Trigonal Si3SnC2 from first principles

This crystal was built from SiSn (P-6m2; itself made from Si by substitution) by replacing 66.7% of the Sn by C in an ordered pattern.

VASP relaxed the cell in r2SCAN, with PBE PAW potentials (C, Si, Sn_d), a 520 eV cutoff, Gaussian smearing of 0.02 eV. That geometry also served for the hybrid HSE06@PBE (GPAW). A copy was also relaxed with PBEsol (VASP) and the machine-learned potential SevenNet-l3i5.

Computing times, on virtual CPUs of a shared Intel Xeon server
Method | k-points | One run
r2SCAN (VASP) | 4×4×4 | not given
r2SCAN (GPAW) | 4×4×4 | 3.5 min on 2 CPUs
PBEsol (VASP) | 4×4×4 | not given
GLLB-SC (GPAW) | 4×4×4 | 76 s on 2 CPUs
HSE06@PBE (GPAW) | 2×2×2 | 41 s on 2 CPUs
SevenNet-l3i5 | n/a | under 1 s on 1 CPU
One run is the wall time to compute the 12-atom cell from scratch, at fixed geometry with those k-points, plus any analysis of its bands, orbitals and charges, which differs between methods.

The formation energy's elemental references include diamond-cubic C.

data_Si3SnC2
_symmetry_space_group_name_H-M 'P321'
_symmetry_Int_Tables_number 150
_cell_length_a 5.959
_cell_length_b 5.959
_cell_length_c 5.716
_cell_angle_alpha 90
_cell_angle_beta 90
_cell_angle_gamma 120
loop_
_atom_site_label
_atom_site_fract_x
_atom_site_fract_y
_atom_site_fract_z
Si1 0.0591 0.3178 0.298
C1 0 0 0.1401
C2 0.3333 0.6667 0.2388
Sn1 0.6667 0.3333 0.1516

At 0 K, r2SCAN finds no imaginary vibration at the zone centre. In r2SCAN it is unstable against its elements.

Property | r2SCAN | HSE06@PBE | PBEsol | SevenNet-l3i5
Band gap (eV) | 1.12 | 1.52 | 0.80 | n/a
Formation energy (eV/atom) | 0.312 | n/a | 0.283 | 0.331
Volume per atom (Å³) | 14.65 | n/a | 14.48 | 14.92
Bulk modulus (GPa) | n/a | n/a | 137 | 115
Harmonic-mean electron mass (m_e) | 0.389 | n/a | 0.385 | n/a
Harmonic-mean hole mass (m_e) | 0.32 | n/a | 0.30 | n/a
Shear modulus (GPa) | n/a | n/a | 92 | 52

In r2SCAN the gap is indirect; the valence edge is mainly Si p and Sn p.